Relaxed structures: ScHfRu2

Films of ScHfRu2 with (110) faces were cut to different thicknesses. Each has the bulk's composition, and bare surfaces. The in-plane lattice was held at the bulk's, and all atoms relaxed.

The (110) surface of ScHfRu2 (P4/mmm), 4.6 Å film, relaxed in PBE (GPAW):
8
Lattice="6.4519 0 0 0 4.5663 0 0 0 15.2813" pbc="T T F"
Hf 0 0 6.529
Sc 3.226 0 6.493
Ru 1.569 2.283 6.653
Ru 4.883 2.283 6.653
Ru 1.569 0 8.629
Ru 4.883 0 8.629
Hf 0 2.283 8.752
Sc 3.226 2.283 8.788

The (110) surface of ScHfRu2 (P4/mmm), 6.8 Å film, relaxed in PBE (GPAW):
12
Lattice="6.4519 0 0 0 4.5663 0 0 0 17.5626" pbc="T T F"
Sc 3.226 0 6.466
Hf 0 0 6.553
Ru 1.571 2.283 6.585
Ru 4.88 2.283 6.585
Ru 1.602 0 8.781
Ru 4.85 0 8.781
Hf 0 2.283 8.781
Sc 3.226 2.283 8.781
Hf 0 0 11.01
Ru 1.571 2.283 10.977
Ru 4.88 2.283 10.977
Sc 3.226 0 11.096

The (110) surface of ScHfRu2 (P4/mmm), 9.1 Å film, relaxed in PBE (GPAW):
16
Lattice="6.4519 0 0 0 4.5663 0 0 0 19.8439" pbc="T T F"
Sc 3.226 0 6.493
Hf 0 0 6.559
Ru 1.569 2.283 6.598
Ru 4.883 2.283 6.598
Ru 1.598 0 8.763
Ru 4.854 0 8.763
Hf 0 2.283 8.777
Sc 3.226 2.283 8.762
Hf 0 0 11.067
Sc 3.226 0 11.082
Ru 1.598 2.283 11.081
Ru 4.854 2.283 11.081
Ru 1.569 0 13.246
Ru 4.883 0 13.246
Hf 0 2.283 13.285
Sc 3.226 2.283 13.351
